Relaxed structures: MnCoPtAl

One point defect at a time was put into MnCoPtAl: Al vacancy; Al-on-Mn antisite. The perfect cell has 32 atoms. Its lattice was held, and the atoms relaxed.

A neutral Al vacancy in MnCoPtAl (F-43m), 32-atom cell, spin-polarized, relaxed in r2SCAN (VASP):
{"group": "F-43m", "cell": {"a": 11.922}, "sites": [["Al", "4c", 0.25, 0.25, 0.25], ["Al", "24f", 0, 0, 0.2498], ["Co", "16e", 0.1257, 0.1257, 0.1257], ["Co", "16e", 0.1266, 0.1266, 0.6266], ["Mn", "4a", 0, 0, 0], ["Mn", "4b", 0, 0, 0.5], ["Mn", "24g", 0.0024, 0.25, 0.75], ["Pt", "16e", 0.1253, 0.1253, 0.3747], ["Pt", "16e", 0.1255, 0.1255, 0.8745]]}

A neutral Al vacancy in MnCoPtAl (F-43m), 32-atom cell, spin-polarized, relaxed in PBEsol (Quantum ESPRESSO):
{"group": "F-43m", "cell": {"a": 11.812}, "sites": [["Al", "4c", 0.25, 0.25, 0.25], ["Al", "24f", 0, 0, 0.2492], ["Co", "16e", 0.1256, 0.1256, 0.1256], ["Co", "16e", 0.127, 0.127, 0.627], ["Mn", "4a", 0, 0, 0], ["Mn", "4b", 0, 0, 0.5], ["Mn", "24g", 0.0025, 0.25, 0.75], ["Pt", "16e", 0.1253, 0.1253, 0.3747], ["Pt", "16e", 0.1268, 0.1268, 0.8732]]}

A neutral Al-on-Mn antisite in MnCoPtAl (F-43m), 32-atom cell, spin-polarized, relaxed in r2SCAN (VASP):
{"group": "F-43m", "cell": {"a": 11.922}, "sites": [["Al", "4a", 0, 0, 0], ["Al", "4c", 0.25, 0.25, 0.25], ["Al", "4d", 0.25, 0.25, 0.75], ["Al", "24f", 0, 0, 0.2514], ["Co", "16e", 0.1245, 0.1245, 0.1245], ["Co", "16e", 0.125, 0.125, 0.625], ["Mn", "4b", 0, 0, 0.5], ["Mn", "24g", 0.0003, 0.25, 0.75], ["Pt", "16e", 0.1232, 0.1232, 0.8768], ["Pt", "16e", 0.1253, 0.1253, 0.3747]]}

A neutral Al-on-Mn antisite in MnCoPtAl (F-43m), 32-atom cell, spin-polarized, relaxed in PBEsol (Quantum ESPRESSO):
{"group": "F-43m", "cell": {"a": 11.812}, "sites": [["Al", "4a", 0, 0, 0], ["Al", "4c", 0.25, 0.25, 0.25], ["Al", "4d", 0.25, 0.25, 0.75], ["Al", "24f", 0, 0, 0.2519], ["Co", "16e", 0.1249, 0.1249, 0.1249], ["Co", "16e", 0.1251, 0.1251, 0.6251], ["Mn", "4b", 0, 0, 0.5], ["Mn", "24g", 0.0005, 0.25, 0.75], ["Pt", "16e", 0.1232, 0.1232, 0.8768], ["Pt", "16e", 0.1254, 0.1254, 0.3746]]}
